Crystal record: Ba5Cl2Br8 (P4/n)

This crystal was modelled from Sr5Cl2Br8 (P4/n) by replacing Sr by Ba.

Method
We optimised the atoms and lattice with plane-wave PBEsol in our DFT code, keeping the symmetry. We then ran the hybrid HSE06@PBE (GPAW) on the result. For comparison we relaxed it with the machine-learned potential PET-OMAD-S and r2SCAN+rVV10 (our DFT code).

Computing times, on virtual CPUs of a shared Intel Xeon (Granite Rapids) server
Method | k-points | One run
PBEsol (our DFT code) | 2×2×3 | 52 s on 2 CPUs
r2SCAN+rVV10 (our DFT code) | 2×2×3 | 60 s on 4 CPUs
HSE06@PBE (GPAW) | 1×1×2 | not given
PET-OMAD-S | n/a | under 1 s on 1 CPU
One run is the wall time to compute the 30-atom cell from scratch, at fixed geometry with those k-points, plus any analysis of its bands, orbitals and charges, which differs between methods.

The formation energy's elemental references include the Br2 molecule.

Structure
The crystal is tetragonal, P4/n (No. 85, origin choice 1), with a = 11.856 Å, c = 7.211 Å. Its sites are Cl 2b (0, 0, 1/2), 2a (0, 0, 0); Br 8g (0.0886, 0.2891, 0.115), 8g (0.2833, 0.0896, 0.362); Ba 2c (1/2, 0, 0.132), 8g (0.3453, 0.3559, 0.250).

Properties
Property | Method and value
Band gap (eV) | PBEsol gives 4.27, HSE06@PBE gives 5.54, r2SCAN+rVV10 gives 4.80
Formation energy (eV/atom) | PBEsol gives −2.454, PET-OMAD-S gives −2.410, r2SCAN+rVV10 gives −2.812
Volume per atom (Å³) | PBEsol gives 33.78, PET-OMAD-S gives 34.05, r2SCAN+rVV10 gives 34.31
Mean static permittivity | PBEsol gives 8.6
Bulk modulus (GPa) | PBEsol gives 25, PET-OMAD-S gives 24
Harmonic-mean electron mass (m_e) | PBEsol gives 0.683, r2SCAN+rVV10 gives 0.682
Long-wavelength refractive index | PBEsol gives 1.88
Shear modulus (GPa) | PBEsol gives 11, PET-OMAD-S gives 10
Debye temperature from elasticity (K) | PBEsol gives 162, PET-OMAD-S gives 155

In PBEsol the gap is indirect; the valence edge is mainly Br p; the conduction edge is mainly Ba d.

Stability
At 0 K, PBEsol finds no imaginary vibration at the zone centre.